Relaxed structures: TiNbC2

The amount of B in TiNbC2 was varied, by putting it in place of one C atom in cells of 28, 16 and 8 atoms. In each cell the atoms and the lattice relaxed.

TiNbC2 (R-3m), relaxed in PW91 (GPAW):
{"group": "R-3m", "cell": {"a": 3.121, "c": 15.253}, "sites": [["C", "6c", 0, 0, 0.2484], ["Nb", "3a", 0, 0, 0], ["Ti", "3b", 0, 0, 0.5]]}

B substituting for C in TiNbC2 (R-3m), 7.14% B, relaxed in r2SCAN (VASP):
{"group": "R3", "cell": {"a": 8.279, "c": 15.276}, "sites": [["B", "3a", 0, 0, 0.6765], ["C", "3a", 0, 0, 0.1803], ["C", "9b", 0.0466, 0.2371, 0.3435], ["C", "9b", 0.0483, 0.2385, 0.847], ["C", "9b", 0.1431, 0.715, 0.1804], ["C", "9b", 0.1431, 0.7139, 0.6769], ["Nb", "3a", 0, 0, 0.4288], ["Nb", "9b", 0.048, 0.2383, 0.0951], ["Nb", "9b", 0.1412, 0.7141, 0.4292], ["Ti", "3a", 0, 0, 0.929], ["Ti", "9b", 0.0486, 0.2431, 0.5943], ["Ti", "9b", 0.1427, 0.7136, 0.9288]]}

B substituting for C in TiNbC2 (R-3m), 7.14% B, relaxed in PBEsol (Quantum ESPRESSO):
{"group": "R3", "cell": {"a": 8.214, "c": 15.137}, "sites": [["B", "3a", 0, 0, 0.8954], ["C", "3a", 0, 0, 0.3909], ["C", "9b", 0.0473, 0.8097, 0.5615], ["C", "9b", 0.0482, 0.8098, 0.0573], ["C", "9b", 0.1428, 0.4294, 0.8949], ["C", "9b", 0.1433, 0.4283, 0.3909], ["Nb", "3a", 0, 0, 0.1426], ["Nb", "9b", 0.0476, 0.8072, 0.8087], ["Nb", "9b", 0.1428, 0.4285, 0.1431], ["Ti", "3a", 0, 0, 0.6425], ["Ti", "9b", 0.0468, 0.8093, 0.3093], ["Ti", "9b", 0.1383, 0.4231, 0.644]]}

B substituting for C in TiNbC2 (R-3m), 12.5% B, relaxed in r2SCAN (VASP):
{"group": "R3m", "cell": {"a": 6.267, "c": 15.308}, "sites": [["B", "3a", 0, 0, 0.7521], ["C", "3a", 0, 0, 0.2479], ["C", "9b", 0.0001, 0.5, 0.2484], ["C", "9b", 0.0005, 0.5002, 0.7516], ["Nb", "3a", 0, 0, 0.9997], ["Nb", "9b", 0.001, 0.5005, 0.9995], ["Ti", "3a", 0, 0, 0.4999], ["Ti", "9b", 0.169, 0.3379, 0.834]]}

B substituting for C in TiNbC2 (R-3m), 12.5% B, relaxed in PBEsol (Quantum ESPRESSO):
{"group": "R3m", "cell": {"a": 6.217, "c": 15.175}, "sites": [["B", "3a", 0, 0, 0.2526], ["C", "3a", 0, 0, 0.7477], ["C", "9b", 0.0001, 0.5, 0.748], ["C", "9b", 0.0004, 0.5002, 0.2518], ["Nb", "3a", 0, 0, 0.4997], ["Nb", "9b", 0.0016, 0.5008, 0.4994], ["Ti", "3a", 0, 0, 0.9999], ["Ti", "9b", 0.1692, 0.3384, 0.3342]]}

B substituting for C in TiNbC2 (R-3m), 12.5% B, relaxed in PW91 (GPAW):
{"group": "R3m", "cell": {"a": 6.267, "c": 15.306}, "sites": [["B", "3a", 0, 0, 0.2522], ["C", "3a", 0, 0, 0.7481], ["C", "9b", 0.0001, 0.5, 0.7484], ["C", "9b", 0.0004, 0.5002, 0.2514], ["Nb", "3a", 0, 0, 0.4997], ["Nb", "9b", 0.0015, 0.5007, 0.4994], ["Ti", "3a", 0, 0, 0.9999], ["Ti", "9b", 0.169, 0.3381, 0.3341]]}

B substituting for C in TiNbC2 (R-3m), 25% B, relaxed in r2SCAN (VASP):
8
Lattice="-3.1439 0 0 -1.572 -2.7227 0 -1.572 -0.9076 10.267" pbc="T T T"
B -3.144 -1.815 1.31
Ti -1.572 -0.908 2.625
C -4.716 -2.723 3.859
Nb -3.144 -1.815 5.137
C -1.572 -0.908 6.438
Ti -4.716 -2.723 7.686
C -3.144 -1.815 8.919
Nb -1.572 -0.908 10.228

B substituting for C in TiNbC2 (R-3m), 25% B, relaxed in PBEsol (Quantum ESPRESSO):
8
Lattice="-3.1164 0 0 -1.5582 -2.6989 0 -1.5582 -0.8996 10.19" pbc="T T T"
B -3.116 -1.799 1.306
Ti -1.558 -0.9 2.615
C -4.675 -2.699 3.822
Nb -3.116 -1.799 5.103
C -1.558 -0.9 6.395
Ti -4.675 -2.699 7.624
C -3.116 -1.799 8.851
Nb -1.558 -0.9 10.139
